Trigonal Ba3CoNb2O9 from first principles

The starting structure is Materials Project mp-31514.

Method
Structure relaxed by r2SCAN in the program VASP. Relaxed separately: PBEsol (VASP).

Computing times, on virtual CPUs of a shared AMD EPYC server
Method | k-points | One run
r2SCAN (VASP) | 6×6×4 | not given
r2SCAN (GPAW) | 6×6×4 | 9.3 min on 8 CPUs
PBEsol (VASP) | 6×6×4 | not given
v2-sregTM (VASP) | 6×6×4 | not given
HSE06 (VASP) | 3×3×3 | not given
PBEsol+DMFT (w2dynamics) | 6×6×6 | not given
One run is the wall time to compute the 15-atom cell from scratch, at fixed geometry with those k-points, plus any analysis of its bands, orbitals and charges, which differs between methods. DMFT's k-points and times are for primitive cells, which can have fewer atoms, and one run covers its bands and all the iterations of its loop.

r2SCAN often misses the gap of magnetic compounds like this one. The spins were started parallel, and another order may lie lower.

Structure
data_Ba3CoNb2O9
_symmetry_space_group_name_H-M 'P-3m1'
_symmetry_Int_Tables_number 164
_cell_length_a 5.765
_cell_length_b 5.765
_cell_length_c 7.081
_cell_angle_alpha 90
_cell_angle_beta 90
_cell_angle_gamma 120
loop_
_atom_site_label
_atom_site_fract_x
_atom_site_fract_y
_atom_site_fract_z
O1 0 0.5 0
O2 0.3422 0.1711 0.3267
Co1 0 0 0.5
Nb1 0.6667 0.3333 0.1783
Ba1 0 0 0
Ba2 0.3333 0.6667 0.3357

Properties
Method | Formation energy (eV/atom) | Spin moment per atom (μB) | Volume per atom (Å³)
r2SCAN | −2.991 | 0.20 | 13.59
PBEsol | −2.777 | 0.20 | 13.26

It has no band gap in r2SCAN, and the states at the Fermi level are mainly Co d. Dynamical mean-field theory (PBEsol+DMFT in w2dynamics; U = 8.1 eV and J = 0.88 eV on Co d; a static U of 8 eV on O p) describes the paramagnet at 600 K. Such results depend on U and J, and a gap is typically 0.6 eV off. The paramagnet is an insulator, whose states are 88% Co d just below the gap and 5% just above. It has a gap of about 2.0 eV and unscreened d moments of up to 2.8 μB.

Experiment
The measured lattice constant a is 5.771 Å at 0 K (Jiao et al., 2022; one of 2 reports), while r2SCAN gives 5.765 Å. The measured lattice constant c is 7.081 Å at 0 K (Jiao et al., 2022; one of 2 reports), while r2SCAN gives 7.081 Å. The measured volume per atom is 13.62 Å³ at 0 K (Jiao et al., 2022; one of 2 reports), while r2SCAN gives 13.59 Å³. The measured ordered moment of Co is 0.97 μB at 0 K (Lee et al., 2014; one of 2 reports; it includes the orbital moment), while r2SCAN gives 2.69 μB.

Stability
At 0 K, the machine-learned potential PET-OMat-S finds no imaginary vibration in a supercell of 60 atoms.